Relaxed structures: BiGaO3

In BiGaO3, every Ga atom was replaced by Al or In. Each began in the structure of BiGaO3, and the atoms and the lattice relaxed within its symmetry.

BiGaO3 (Pmc21), relaxed in PBEsol:
{"group": "Pmc2_1", "cell": {"a": 3.633, "b": 5.88, "c": 5.991}, "sites": [["Bi", "2a", 0, 0.166, 0.994], ["Ga", "2b", 0.5, 0.3123, 0.4304], ["O", "2a", 0, 0.23, 0.3588], ["O", "2b", 0.5, 0.0471, 0.6246], ["O", "2b", 0.5, 0.4278, 0.1048]]}

BiAlO3 (Amm2), unstable to distortion according to a learned potential, relaxed in HSE06:
{"group": "Amm2", "cell": {"a": 3.704, "b": 5.412, "c": 5.572}, "sites": [["Al", "2b", 0.5, 0, 0.162], ["Bi", "2a", 0, 0, 0.7298], ["O", "2a", 0, 0, 0.1214], ["O", "4e", 0.5, 0.237, 0.8747]]}

BiAlO3 (Amm2), unstable to distortion according to a learned potential, relaxed in PBEsol:
{"group": "Amm2", "cell": {"a": 3.729, "b": 5.386, "c": 5.524}, "sites": [["Al", "2b", 0.5, 0, 0.159], ["Bi", "2a", 0, 0, 0.722], ["O", "2a", 0, 0, 0.1249], ["O", "4e", 0.5, 0.2376, 0.8784]]}

BiAlO3 (Amm2), unstable to distortion according to a learned potential, relaxed in r2SCAN:
{"group": "Amm2", "cell": {"a": 3.719, "b": 5.413, "c": 5.56}, "sites": [["Al", "2b", 0.5, 0, 0.161], ["Bi", "2a", 0, 0, 0.7266], ["O", "2a", 0, 0, 0.1228], ["O", "4e", 0.5, 0.2375, 0.8761]]}

BiInO3 (Pmc21), relaxed in HSE06:
{"group": "Pmc2_1", "cell": {"a": 3.751, "b": 6.284, "c": 6.569}, "sites": [["Bi", "2a", 0, 0.148, 0.0213], ["In", "2b", 0.5, 0.3202, 0.4274], ["O", "2a", 0, 0.2007, 0.3462], ["O", "2b", 0.5, 0.0375, 0.6132], ["O", "2b", 0.5, 0.4142, 0.1045]]}

BiInO3 (Pmc21), relaxed in PBEsol:
{"group": "Pmc2_1", "cell": {"a": 3.755, "b": 6.307, "c": 6.454}, "sites": [["Bi", "2a", 0, 0.1445, 0.0135], ["In", "2b", 0.5, 0.3212, 0.4294], ["O", "2a", 0, 0.2025, 0.349], ["O", "2b", 0.5, 0.0433, 0.6247], ["O", "2b", 0.5, 0.4035, 0.0961]]}

BiInO3 (Pmc21), relaxed in r2SCAN:
{"group": "Pmc2_1", "cell": {"a": 3.771, "b": 6.292, "c": 6.507}, "sites": [["Bi", "2a", 0, 0.1504, 0.0162], ["In", "2b", 0.5, 0.3174, 0.4285], ["O", "2a", 0, 0.1999, 0.3474], ["O", "2b", 0.5, 0.035, 0.6164], ["O", "2b", 0.5, 0.4137, 0.1041]]}

BiInO3 (Pmc21), held on the lattice of BiGaO3, relaxed in HSE06:
{"group": "Pmc2_1", "cell": {"a": 3.621, "b": 5.87, "c": 6.082}, "sites": [["Bi", "2a", 0, 0.1614, 0.9922], ["In", "2b", 0.5, 0.3104, 0.434], ["O", "2a", 0, 0.201, 0.3461], ["O", "2b", 0.5, 0.0349, 0.6435], ["O", "2b", 0.5, 0.4026, 0.0969]]}

BiInO3 (Pmc21), held on the lattice of BiGaO3, relaxed in PBEsol:
{"group": "Pmc2_1", "cell": {"a": 3.633, "b": 5.88, "c": 5.991}, "sites": [["Bi", "2a", 0, 0.1582, 0.9807], ["In", "2b", 0.5, 0.313, 0.4365], ["O", "2a", 0, 0.2075, 0.3469], ["O", "2b", 0.5, 0.0479, 0.6628], ["O", "2b", 0.5, 0.3893, 0.0857]]}

BiInO3 (Pmc21), held on the lattice of BiGaO3, relaxed in r2SCAN:
{"group": "Pmc2_1", "cell": {"a": 3.642, "b": 5.854, "c": 6.032}, "sites": [["Bi", "2a", 0, 0.1639, 0.9865], ["In", "2b", 0.5, 0.3081, 0.4344], ["O", "2a", 0, 0.2032, 0.3469], ["O", "2b", 0.5, 0.0368, 0.6514], ["O", "2b", 0.5, 0.3997, 0.0933]]}
